Relaxed structures: Hf2ZrSe4Te2

Biaxial strain was applied to Hf2ZrSe4Te2 in the (100) plane. Positive strain is tensile. Indices refer to the conventional cell of the ordered crystal (C2/m). The atoms and the rest of the lattice relaxed, so that the only stress is the imposed one.

Hf2ZrSe4Te2 (C2/m), relaxed in PBE+D3(BJ) (GPAW):
{"group": "C2/m", "cell": {"a": 14.31, "b": 3.769, "c": 9.003, "beta": 106.06}, "sites": [["Hf", "4i", 0.1631, 0, 0.3227], ["Se", "4i", 0.0282, 0, 0.8042], ["Se", "4i", 0.1933, 0.5, 0.1329], ["Te", "4i", 0.1297, 0.5, 0.5444], ["Zr", "2b", 0, 0.5, 0]]}

Hf2ZrSe4Te2 (C2/m), +1.5% biaxial strain in the (100) plane, relaxed in PBE+D3(BJ) (GPAW):
{"group": "C2/m", "cell": {"a": 14.254, "b": 3.826, "c": 9.138, "beta": 106.64}, "sites": [["Hf", "4i", 0.1624, 0, 0.3234], ["Se", "4i", 0.0297, 0, 0.8096], ["Se", "4i", 0.1938, 0.5, 0.1392], ["Te", "4i", 0.129, 0.5, 0.54], ["Zr", "2b", 0, 0.5, 0]]}

Hf2ZrSe4Te2 (C2/m), +3% biaxial strain in the (100) plane, relaxed in PBE+D3(BJ) (GPAW):
{"group": "C2/m", "cell": {"a": 14.234, "b": 3.882, "c": 9.274, "beta": 107.38}, "sites": [["Hf", "4i", 0.1617, 0, 0.3241], ["Se", "4i", 0.0309, 0, 0.8149], ["Se", "4i", 0.1939, 0.5, 0.1454], ["Te", "4i", 0.1286, 0.5, 0.5357], ["Zr", "2b", 0, 0.5, 0]]}

Hf2ZrSe4Te2 (C2/m), +4.5% biaxial strain in the (100) plane, relaxed in PBE+D3(BJ) (GPAW):
{"group": "C2/m", "cell": {"a": 14.239, "b": 3.939, "c": 9.409, "beta": 108.27}, "sites": [["Hf", "4i", 0.1609, 0, 0.3246], ["Se", "4i", 0.0319, 0, 0.8203], ["Se", "4i", 0.194, 0.5, 0.1515], ["Te", "4i", 0.1284, 0.5, 0.5312], ["Zr", "2b", 0, 0.5, 0]]}

Hf2ZrSe4Te2 (C2/m), +4.5% biaxial strain in the (100) plane, other dimensions held, relaxed in PBE+D3(BJ) (GPAW):
{"group": "C2/m", "cell": {"a": 14.361, "b": 3.939, "c": 9.408, "beta": 106.74}, "sites": [["Hf", "4i", 0.1613, 0, 0.324], ["Se", "4i", 0.0289, 0, 0.8168], ["Se", "4i", 0.1916, 0.5, 0.1475], ["Te", "4i", 0.1305, 0.5, 0.5338], ["Zr", "2b", 0, 0.5, 0]]}
